Relaxed structures: NiPt

Biaxial strain was applied to NiPt in the (11-20) plane. Positive strain is tensile. Indices refer to the conventional cell of the ordered crystal (P3m1). On the cubic axes of the simpler crystal in which Ni and Pt aren't told apart, (11-20) is of the type {110}. The atoms and the rest of the lattice relaxed, so that the only stress is the imposed one.

NiPt (P3m1), spin-polarized, relaxed in PBE (VASP):
{"group": "P3m1", "cell": {"a": 2.707, "c": 12.853}, "sites": [["Ni", "1a", 0, 0, 0.5062], ["Ni", "1b", "1/3", "2/3", 0.1732], ["Ni", "1b", "1/3", "2/3", 0.6534], ["Pt", "1a", 0, 0, 0.0095], ["Pt", "1c", "2/3", "1/3", 0.339], ["Pt", "1c", "2/3", "1/3", 0.8187]]}

NiPt (P3m1), -1.6% biaxial strain in the (11-20) plane, spin-polarized, relaxed in PBE (VASP):
{"group": "Cm", "cell": {"a": 4.614, "b": 2.748, "c": 12.647, "beta": 90.0}, "sites": [["Ni", "2a", 0.332, 0, 0.1731], ["Ni", "2a", 0.3359, 0, 0.6534], ["Ni", "2a", 0.499, 0.5, 0.5064], ["Pt", "2a", 0.1661, 0.5, 0.3391], ["Pt", "2a", 0.1697, 0.5, 0.8188], ["Pt", "2a", 0.4974, 0.5, 0.0092]]}

NiPt (P3m1), -0.8% biaxial strain in the (11-20) plane, spin-polarized, relaxed in PBE (VASP):
{"group": "Cm", "cell": {"a": 4.651, "b": 2.726, "c": 12.75, "beta": 90.0}, "sites": [["Ni", "2a", 0.3326, 0, 0.1732], ["Ni", "2a", 0.3346, 0, 0.6534], ["Ni", "2a", 0.4995, 0.5, 0.5063], ["Pt", "2a", 0.1664, 0.5, 0.339], ["Pt", "2a", 0.1682, 0.5, 0.8188], ["Pt", "2a", 0.4986, 0.5, 0.0093]]}

NiPt (P3m1), +0.8% biaxial strain in the (11-20) plane, spin-polarized, relaxed in PBE (VASP):
{"group": "Cm", "cell": {"a": 4.726, "b": 2.69, "c": 12.956, "beta": 90.0}, "sites": [["Ni", "2a", 0.1658, 0.5, 0.8268], ["Ni", "2a", 0.1681, 0.5, 0.3466], ["Ni", "2a", 0.4996, 0.5, 0.4938], ["Pt", "2a", 0.333, 0, 0.661], ["Pt", "2a", 0.3351, 0, 0.1814], ["Pt", "2a", 0.4985, 0.5, 0.9903]]}

NiPt (P3m1), +1.6% biaxial strain in the (11-20) plane, spin-polarized, relaxed in PBE (VASP):
{"group": "Cm", "cell": {"a": 4.764, "b": 2.676, "c": 13.058, "beta": 90.0}, "sites": [["Ni", "2a", 0.1647, 0.5, 0.8267], ["Ni", "2a", 0.1696, 0.5, 0.3466], ["Ni", "2a", 0.4994, 0.5, 0.4939], ["Pt", "2a", 0.3326, 0, 0.6611], ["Pt", "2a", 0.3371, 0, 0.1816], ["Pt", "2a", 0.4967, 0.5, 0.9901]]}

NiPt (P3m1), +1.6% biaxial strain in the (11-20) plane, other dimensions held, spin-polarized, relaxed in PBE (VASP):
{"group": "Cm", "cell": {"a": 4.764, "b": 2.707, "c": 13.058, "beta": 90.0}, "sites": [["Ni", "2a", 0.1657, 0.5, 0.8269], ["Ni", "2a", 0.1682, 0.5, 0.3464], ["Ni", "2a", 0.4996, 0.5, 0.4939], ["Pt", "2a", 0.333, 0, 0.6612], ["Pt", "2a", 0.3352, 0, 0.1815], ["Pt", "2a", 0.4983, 0.5, 0.9901]]}
